Relaxed structures: TaW3Se4Te4

In TaW3Se4Te4, one Te atom in 12 (site 2 of 4) was replaced by Br or Sb. All runs used one cell of 36 atoms, in which the atoms and the lattice relaxed.

TaW3Se4Te4 (P3m1), relaxed in rVV10:
{"group": "P3m1", "cell": {"a": 3.509, "c": 27.379}, "sites": [["Se", "1a", 0, 0, 0.3068], ["Se", "1a", 0, 0, 0.8082], ["Se", "1c", "2/3", "1/3", 0.1925], ["Se", "1c", "2/3", "1/3", 0.6941], ["Ta", "1a", 0, 0, 0.6339], ["Te", "1a", 0, 0, 0.4347], ["Te", "1a", 0, 0, 0.9361], ["Te", "1c", "2/3", "1/3", 0.0646], ["Te", "1c", "2/3", "1/3", 0.5624], ["W", "1a", 0, 0, 0.1331], ["W", "1c", "2/3", "1/3", 0.3661], ["W", "1c", "2/3", "1/3", 0.8676]]}

Br substituting for Te (site 2 of 4) in TaW3Se4Te4 (P3m1), 1 in 12, relaxed in r2SCAN+rVV10:
{"group": "P31m", "cell": {"a": 5.977, "c": 27.108}, "sites": [["Br", "1a", 0, 0, 0.9291], ["Se", "1a", 0, 0, 0.308], ["Se", "1a", 0, 0, 0.8093], ["Se", "2b", "1/3", "2/3", 0.308], ["Se", "2b", "1/3", "2/3", 0.8082], ["Se", "3c", 0, 0.6662, 0.1906], ["Se", "3c", 0, 0.6666, 0.6949], ["Ta", "1a", 0, 0, 0.6349], ["Ta", "2b", "1/3", "2/3", 0.635], ["Te", "1a", 0, 0, 0.4351], ["Te", "2b", "1/3", "2/3", 0.4351], ["Te", "2b", "1/3", "2/3", 0.9365], ["Te", "3c", 0, 0.6667, 0.5642], ["Te", "3c", 0, 0.6678, 0.0636], ["W", "1a", 0, 0, 0.1318], ["W", "2b", "1/3", "2/3", 0.1314], ["W", "3c", 0, 0.6615, 0.8676], ["W", "3c", 0, 0.6667, 0.3669]]}

Br substituting for Te (site 2 of 4) in TaW3Se4Te4 (P3m1), 1 in 12, relaxed in rVV10:
{"group": "P31m", "cell": {"a": 6.066, "c": 27.248}, "sites": [["Br", "1a", 0, 0, 0.0693], ["Se", "1a", 0, 0, 0.1911], ["Se", "1a", 0, 0, 0.6932], ["Se", "2b", "1/3", "2/3", 0.1928], ["Se", "2b", "1/3", "2/3", 0.6932], ["Se", "3c", 0, 0.6662, 0.8082], ["Se", "3c", 0, 0.6666, 0.3044], ["Ta", "1a", 0, 0, 0.3653], ["Ta", "2b", "1/3", "2/3", 0.3652], ["Te", "1a", 0, 0, 0.5644], ["Te", "2b", "1/3", "2/3", 0.0622], ["Te", "2b", "1/3", "2/3", 0.5644], ["Te", "3c", 0, 0.6666, 0.4368], ["Te", "3c", 0, 0.6678, 0.937], ["W", "1a", 0, 0, 0.8679], ["W", "2b", "1/3", "2/3", 0.8683], ["W", "3c", 0, 0.6598, 0.1323], ["W", "3c", 0, "2/3", 0.6335]]}

Sb substituting for Te (site 2 of 4) in TaW3Se4Te4 (P3m1), 1 in 12, relaxed in r2SCAN+rVV10:
{"group": "P31m", "cell": {"a": 5.987, "c": 27.126}, "sites": [["Sb", "1a", 0, 0, 0.9382], ["Se", "1a", 0, 0, 0.3072], ["Se", "1a", 0, 0, 0.8088], ["Se", "2b", "1/3", "2/3", 0.3072], ["Se", "2b", "1/3", "2/3", 0.8094], ["Se", "3c", 0, 0.333, 0.1911], ["Se", "3c", 0, 0.3332, 0.6943], ["Ta", "1a", 0, 0, 0.6345], ["Ta", "2b", "1/3", "2/3", 0.6346], ["Te", "1a", 0, 0, 0.4339], ["Te", "2b", "1/3", "2/3", 0.4339], ["Te", "2b", "1/3", "2/3", 0.9351], ["Te", "3c", 0, 0.3334, 0.5636], ["Te", "3c", 0, 0.3336, 0.0643], ["W", "1a", 0, 0, 0.1323], ["W", "2b", "1/3", "2/3", 0.1326], ["W", "3c", 0, 0.3295, 0.8673], ["W", "3c", 0, 0.3333, 0.3658]]}

Sb substituting for Te (site 2 of 4) in TaW3Se4Te4 (P3m1), 1 in 12, relaxed in rVV10:
{"group": "P31m", "cell": {"a": 6.08, "c": 27.281}, "sites": [["Sb", "1a", 0, 0, 0.0609], ["Se", "1a", 0, 0, 0.1924], ["Se", "1a", 0, 0, 0.6937], ["Se", "2b", "1/3", "2/3", 0.1917], ["Se", "2b", "1/3", "2/3", 0.6937], ["Se", "3c", 0, 0.6668, 0.305], ["Se", "3c", 0, 0.667, 0.8078], ["Ta", "1a", 0, 0, 0.3655], ["Ta", "2b", "1/3", "2/3", 0.3654], ["Te", "1a", 0, 0, 0.5654], ["Te", "2b", "1/3", "2/3", 0.0644], ["Te", "2b", "1/3", "2/3", 0.5654], ["Te", "3c", 0, 0.6664, 0.9361], ["Te", "3c", 0, 0.6666, 0.4372], ["W", "1a", 0, 0, 0.8673], ["W", "2b", "1/3", "2/3", 0.867], ["W", "3c", 0, 0.6667, 0.6343], ["W", "3c", 0, 0.6711, 0.1329]]}
